Relaxed structures: SiO2

In strained SiO2, one Si atom in 8 was replaced by Al or Ga. All runs used one cell of 24 atoms, in which the atoms and the lattice normal to the strained plane relaxed.

SiO2 (I-42d), under +1% of biaxial strain in the (001) plane, relaxed in LDA (VASP):
{"group": "I-42d", "cell": {"a": 5.092, "c": 7.25}, "sites": [["O", "8d", 0.0775, 0.75, 0.125], ["Si", "4a", 0, 0, 0]]}

SiO2 (I-42d), under +1% of biaxial strain in the (001) plane, relaxed in PBEsol+D3 (SIESTA):
{"group": "I-42d", "cell": {"a": 5.092, "c": 7.007}, "sites": [["O", "8d", 0.1065, 0.25, 0.125], ["Si", "4a", 0, 0, 0]]}

Al substituting for Si in SiO2 (I-42d), under +1% of biaxial strain in the (001) plane, 1 in 8, spin-polarized, relaxed in PBE (Quantum ESPRESSO):
{"group": "I-4", "cell": {"a": 7.201, "c": 15.139}, "sites": [["Al", "2a", 0, 0, 0], ["O", "8g", 0.0721, 0.3278, 0.6895], ["O", "8g", 0.0866, 0.828, 0.9306], ["O", "8g", 0.0891, 0.8408, 0.4375], ["O", "8g", 0.101, 0.3446, 0.1895], ["Si", "2b", 0, 0, 0.5], ["Si", "2c", 0, 0.5, 0.25], ["Si", "2d", 0, 0.5, 0.75], ["Si", "8g", 0.2402, 0.2493, 0.6279]]}

Al substituting for Si in SiO2 (I-42d), under +1% of biaxial strain in the (001) plane, 1 in 8, spin-polarized, relaxed in LDA (VASP):
{"group": "I-4", "cell": {"a": 7.201, "c": 14.97}, "sites": [["Al", "2a", 0, 0, 0], ["O", "8g", 0.0751, 0.3306, 0.6893], ["O", "8g", 0.0896, 0.8312, 0.9309], ["O", "8g", 0.0915, 0.8435, 0.4375], ["O", "8g", 0.1043, 0.3479, 0.1896], ["Si", "2b", 0, 0, 0.5], ["Si", "2c", 0, 0.5, 0.25], ["Si", "2d", 0, 0.5, 0.75], ["Si", "8g", 0.2406, 0.2492, 0.6276]]}

Al substituting for Si in SiO2 (I-42d), under +1% of biaxial strain in the (001) plane, 1 in 8, spin-polarized, relaxed in PBEsol+D3 (SIESTA):
{"group": "I-4", "cell": {"a": 7.201, "c": 14.51}, "sites": [["Al", "2a", 0, 0, 0], ["O", "8g", 0.0604, 0.3171, 0.6895], ["O", "8g", 0.0745, 0.828, 0.4368], ["O", "8g", 0.0764, 0.8144, 0.9315], ["O", "8g", 0.0885, 0.3299, 0.19], ["Si", "2b", 0, 0, 0.5], ["Si", "2c", 0, 0.5, 0.25], ["Si", "2d", 0, 0.5, 0.75], ["Si", "8g", 0.239, 0.2489, 0.6276]]}

Ga substituting for Si in SiO2 (I-42d), under +1% of biaxial strain in the (001) plane, 1 in 8, spin-polarized, relaxed in PBE (Quantum ESPRESSO):
{"group": "I-4", "cell": {"a": 7.201, "c": 15.147}, "sites": [["Ga", "2a", 0, 0, 0], ["O", "8g", 0.0648, 0.3224, 0.6908], ["O", "8g", 0.0754, 0.8155, 0.9255], ["O", "8g", 0.0912, 0.8408, 0.4382], ["O", "8g", 0.1035, 0.3456, 0.1895], ["Si", "2b", 0, 0, 0.5], ["Si", "2c", 0, 0.5, 0.25], ["Si", "2d", 0, 0.5, 0.75], ["Si", "8g", 0.2359, 0.2498, 0.6292]]}

Ga substituting for Si in SiO2 (I-42d), under +1% of biaxial strain in the (001) plane, 1 in 8, spin-polarized, relaxed in LDA (VASP):
{"group": "I-4", "cell": {"a": 7.201, "c": 14.942}, "sites": [["Ga", "2a", 0, 0, 0], ["O", "8g", 0.0681, 0.3252, 0.6905], ["O", "8g", 0.0789, 0.8195, 0.9264], ["O", "8g", 0.0927, 0.843, 0.438], ["O", "8g", 0.1058, 0.3482, 0.1895], ["Si", "2b", 0, 0, 0.5], ["Si", "2c", 0, 0.5, 0.25], ["Si", "2d", 0, 0.5, 0.75], ["Si", "8g", 0.2369, 0.2499, 0.6288]]}

Ga substituting for Si in SiO2 (I-42d), under +1% of biaxial strain in the (001) plane, 1 in 8, spin-polarized, relaxed in PBEsol+D3 (SIESTA):
{"group": "I-4", "cell": {"a": 7.201, "c": 14.201}, "sites": [["Ga", "2a", 0, 0, 0], ["O", "8g", 0.0602, 0.313, 0.6912], ["O", "8g", 0.0666, 0.7946, 0.932], ["O", "8g", 0.0699, 0.8251, 0.4361], ["O", "8g", 0.0804, 0.3251, 0.1883], ["Si", "2b", 0, 0, 0.5], ["Si", "2c", 0, 0.5, 0.25], ["Si", "2d", 0, 0.5, 0.75], ["Si", "8g", 0.2406, 0.249, 0.6273]]}
